Be3SO2 (Cmc21)

Be3SO2 was modelled from BeO (P63mc) by replacing 33.3% of the O by S in an ordered pattern.

How was it computed?
We optimised the atoms and lattice with plane-wave HSE06 in our DFT code, keeping the symmetry. For comparison we relaxed it with r2SCAN (our DFT code), the machine-learned potential SevenNet-l3i5 and PBEsol (VASP).

Computing times, on virtual CPUs of a shared AMD EPYC server
Method | k-points | One run
HSE06 (our DFT code) | 6×6×6 | 80 s on 2 CPUs
PBEsol (VASP) | 6×6×6 | not given
r2SCAN (our DFT code) | 6×6×6 | 30 s on 1 CPU
r2SCANh (our DFT code) | 4×4×4 | 1.8 min on 1 CPU
RPA@r2SCAN (VASP) | n/a | not given
HSE06+BSE (VASP) | 6×6×6 | not given
SevenNet-l3i5 | n/a | under 1 s on 1 CPU
One run is the wall time to compute the 12-atom cell from scratch, at fixed geometry with those k-points, plus any analysis of its bands, orbitals and charges, which differs between methods. Semilocal runs correct the energies, forces and stresses of r2SCANh (our DFT code) for a coarse k-mesh, and a single run's time leaves them out. The time of a method with +BSE in its name includes its semilocal bands and screening, but not the run whose gap it borrows. The RPA's time for a cell covers about twenty starts of its program, on the primitive cell and several k-meshes, which count as one run.

What does the calculation predict?
Property | Method and value
Band gap (eV) | HSE06 gives 6.59, r2SCAN gives 6.01, PBEsol gives 5.21
Volume per atom (Å³) | HSE06 gives 8.94, r2SCAN gives 9.02, SevenNet-l3i5 gives 9.01, PBEsol gives 8.97
Bulk modulus (GPa) | SevenNet-l3i5 gives 142
Harmonic-mean electron mass (m_e) | r2SCAN gives 0.752, PBEsol gives 0.726
Shear modulus (GPa) | SevenNet-l3i5 gives 88
Debye temperature from elasticity (K) | SevenNet-l3i5 gives 889

In HSE06 the gap is indirect. Excitons were added by the Bethe-Salpeter equation (HSE06+BSE, in VASP), on PBEsol bands moved rigidly to the gap of HSE06. A supercell's folded zone can make an indirect gap and its exciton count as direct. In tests, such excitons' binding energies lay up to 35% above those of published calculations. The ions are held still. In a polar crystal their screening weakens the real binding, at times severalfold if it is well under 1 eV. The equation's k-mesh and limited bands can put its refractive index 5% off, or 10% near the absorption edge. HSE06's gap is often 1 to 3 eV too narrow in a wide-gap crystal, and about 1 eV in a thin film, which puts the excitons too low by as much, and an index up to 15% too high. In HSE06+BSE, the lowest direct exciton's binding energy is 0.55 eV, the lowest bright exciton's energy is 6.11 eV and the mean refractive index at 589 nm is 2.17. The binding energy counts from the smallest direct gap, and that exciton is bright.

What is known of its stability?
At 0 K, HSE06 finds no imaginary vibration at the zone centre. Its HSE06 energy of mixing from BeO and BeS in the P63mc structure is +213 meV/atom. The RPA's numerical error is about 5 meV per atom in a crystal with a clear gap and 15 in one without, or at times three times that, so it doesn't resolve smaller differences. In RPA@r2SCAN (VASP), at the HSE06 geometry, this crystal's energy of mixing from BeO and BeS in the P63mc structure is 210.3 meV/atom.

Where are the atoms?
data_Be3SO2
_symmetry_space_group_name_H-M 'Cmc21'
_symmetry_Int_Tables_number 36
_cell_length_a 8.947
_cell_length_b 5.046
_cell_length_c 4.75
_cell_angle_alpha 90
_cell_angle_beta 90
_cell_angle_gamma 90
loop_
_atom_site_label
_atom_site_fract_x
_atom_site_fract_y
_atom_site_fract_z
Be1 0 0.7291 0.4473
Be2 0.3063 0.3559 0.0244
S1 0 0.3198 0.3779
O1 0.3227 0.3424 0.38